Relaxed structures: RbLiCrO4

One point defect at a time was put into RbLiCrO4: Li vacancy; Cr vacancy; Rb vacancy. The perfect cell has 42 atoms. Its lattice was held, and the atoms relaxed.

RbLiCrO4 (P31c), relaxed in r2SCAN:
{"group": "P31c", "cell": {"a": 5.363, "c": 9.182}, "sites": [["Cr", "2b", "1/3", "2/3", 0.2032], ["Li", "2b", "1/3", "2/3", 0.815], ["O", "2b", "1/3", "2/3", 0.0244], ["O", "6c", 0.0371, 0.6532, 0.2601], ["Rb", "2a", 0, 0, 0.4998]]}

A neutral Li vacancy in RbLiCrO4 (P31c), 42-atom cell, spin-polarized, relaxed in r2SCAN:
{"group": "R3", "cell": {"a": 9.288, "c": 27.546}, "sites": [["Cr", "3a", 0, 0, 0.2655], ["Cr", "3a", 0, 0, 0.6007], ["Cr", "3a", 0, 0, 0.9284], ["Cr", "9b", 0.0128, 0.3359, 0.4326], ["Li", "3a", 0, 0, 0.3944], ["Li", "3a", 0, 0, 0.7298], ["Li", "9b", 0.0027, 0.3389, 0.2285], ["O", "3a", 0, 0, 0.325], ["O", "3a", 0, 0, 0.6603], ["O", "3a", 0, 0, 0.9872], ["O", "9b", 0.0022, 0.3422, 0.1592], ["O", "9b", 0.1787, 0.4126, 0.7466], ["O", "9b", 0.1905, 0.4401, 0.0793], ["O", "9b", 0.1925, 0.0833, 0.2464], ["O", "9b", 0.193, 0.091, 0.5817], ["O", "9b", 0.1945, 0.0954, 0.91], ["O", "9b", 0.2083, 0.4348, 0.415], ["Rb", "9b", 0.0022, 0.6789, 0.1662], ["Rb", "9b", 0.0053, 0.6842, 0.0016]]}

A neutral Li vacancy in RbLiCrO4 (P31c), 42-atom cell, spin-polarized, relaxed in PBEsol:
{"group": "R3", "cell": {"a": 9.285, "c": 27.478}, "sites": [["Cr", "3a", 0, 0, 0.068], ["Cr", "3a", 0, 0, 0.4051], ["Cr", "3a", 0, 0, 0.7325], ["Cr", "9b", 0.0027, 0.3465, 0.2341], ["Li", "3a", 0, 0, 0.6029], ["Li", "3a", 0, 0, 0.9386], ["Li", "9b", 0.0059, 0.3357, 0.438], ["O", "3a", 0, 0, 0.0083], ["O", "3a", 0, 0, 0.346], ["O", "3a", 0, 0, 0.6727], ["O", "9b", 0.0086, 0.3362, 0.5073], ["O", "9b", 0.0769, 0.5123, 0.9201], ["O", "9b", 0.0846, 0.193, 0.0872], ["O", "9b", 0.0848, 0.2279, 0.9212], ["O", "9b", 0.0918, 0.1933, 0.7516], ["O", "9b", 0.0974, 0.1949, 0.4236], ["O", "9b", 0.1003, 0.5427, 0.2515], ["Rb", "9b", 0.0127, 0.669, 0.8342], ["Rb", "9b", 0.0191, 0.6722, 0.9979]]}

A neutral Cr vacancy in RbLiCrO4 (P31c), 42-atom cell, spin-polarized, relaxed in r2SCAN:
{"group": "R3", "cell": {"a": 9.288, "c": 27.546}, "sites": [["Cr", "3a", 0, 0, 0.6019], ["Cr", "3a", 0, 0, 0.9273], ["Cr", "9b", 0.005, 0.3257, 0.0992], ["Li", "3a", 0, 0, 0.057], ["Li", "3a", 0, 0, 0.3918], ["Li", "3a", 0, 0, 0.7332], ["Li", "9b", 0.0123, 0.2707, 0.23], ["O", "3a", 0, 0, 0.3105], ["O", "3a", 0, 0, 0.6617], ["O", "3a", 0, 0, 0.9868], ["O", "9b", 0.0203, 0.1762, 0.9076], ["O", "9b", 0.0215, 0.3773, 0.8248], ["O", "9b", 0.1352, 0.122, 0.2484], ["O", "9b", 0.1881, 0.4402, 0.4218], ["O", "9b", 0.1913, 0.4397, 0.0756], ["O", "9b", 0.1927, 0.0856, 0.5827], ["O", "9b", 0.1941, 0.4394, 0.7424], ["Rb", "9b", 0.0031, 0.6597, 0.0013], ["Rb", "9b", 0.0356, 0.6902, 0.5059]]}

A neutral Cr vacancy in RbLiCrO4 (P31c), 42-atom cell, spin-polarized, relaxed in PBEsol:
{"group": "R3", "cell": {"a": 9.285, "c": 27.478}, "sites": [["Cr", "3a", 0, 0, 0.407], ["Cr", "3a", 0, 0, 0.731], ["Cr", "9b", 0.0132, 0.3409, 0.9009], ["Li", "3a", 0, 0, 0.2768], ["Li", "3a", 0, 0, 0.5991], ["Li", "3a", 0, 0, 0.9421], ["Li", "9b", 0.0771, 0.3973, 0.7701], ["O", "3a", 0, 0, 0.0226], ["O", "3a", 0, 0, 0.3473], ["O", "3a", 0, 0, 0.6709], ["O", "9b", 0.012, 0.8776, 0.0844], ["O", "9b", 0.0483, 0.3555, 0.8419], ["O", "9b", 0.0819, 0.2267, 0.5772], ["O", "9b", 0.0844, 0.2268, 0.9255], ["O", "9b", 0.0868, 0.1932, 0.7503], ["O", "9b", 0.0889, 0.2283, 0.2582], ["O", "9b", 0.1779, 0.0238, 0.427], ["Rb", "9b", 0.0125, 0.6759, 0.6647], ["Rb", "9b", 0.0126, 0.6414, 0.1601]]}

A neutral Rb vacancy in RbLiCrO4 (P31c), 42-atom cell, spin-polarized, relaxed in r2SCAN:
{"group": "R3", "cell": {"a": 9.288, "c": 27.546}, "sites": [["Cr", "9b", 0.0009, 0.661, 0.0996], ["Cr", "9b", 0.0012, 0.3319, 0.2649], ["Li", "9b", 0.0008, 0.6696, 0.8957], ["Li", "9b", 0.0021, 0.3236, 0.0601], ["O", "9b", 0.002, 0.6556, 0.1595], ["O", "9b", 0.0095, 0.337, 0.3244], ["O", "9b", 0.1874, 0.7716, 0.75], ["O", "9b", 0.1882, 0.4189, 0.5784], ["O", "9b", 0.1937, 0.7691, 0.0806], ["O", "9b", 0.1941, 0.4208, 0.2453], ["O", "9b", 0.195, 0.4258, 0.9132], ["O", "9b", 0.1971, 0.7776, 0.4126], ["Rb", "3a", 0, 0, 0.1652], ["Rb", "3a", 0, 0, 0.3342], ["Rb", "3a", 0, 0, 0.5004], ["Rb", "3a", 0, 0, 0.667], ["Rb", "3a", 0, 0, 0.8344]]}

A neutral Rb vacancy in RbLiCrO4 (P31c), 42-atom cell, spin-polarized, relaxed in PBEsol:
{"group": "R3", "cell": {"a": 9.285, "c": 27.478}, "sites": [["Cr", "9b", 0.0033, 0.3351, 0.4019], ["Cr", "9b", 0.0077, 0.6736, 0.2336], ["Li", "9b", 0.003, 0.667, 0.7707], ["Li", "9b", 0.0127, 0.3436, 0.6065], ["O", "9b", 0.0022, 0.3428, 0.0089], ["O", "9b", 0.0162, 0.6804, 0.1736], ["O", "9b", 0.0829, 0.5621, 0.5828], ["O", "9b", 0.0867, 0.5216, 0.7549], ["O", "9b", 0.0876, 0.5561, 0.9212], ["O", "9b", 0.0888, 0.5281, 0.0883], ["O", "9b", 0.0927, 0.5655, 0.2529], ["O", "9b", 0.094, 0.529, 0.4206], ["Rb", "3a", 0, 0, 0.165], ["Rb", "3a", 0, 0, 0.333], ["Rb", "3a", 0, 0, 0.4996], ["Rb", "3a", 0, 0, 0.6657], ["Rb", "3a", 0, 0, 0.8348]]}
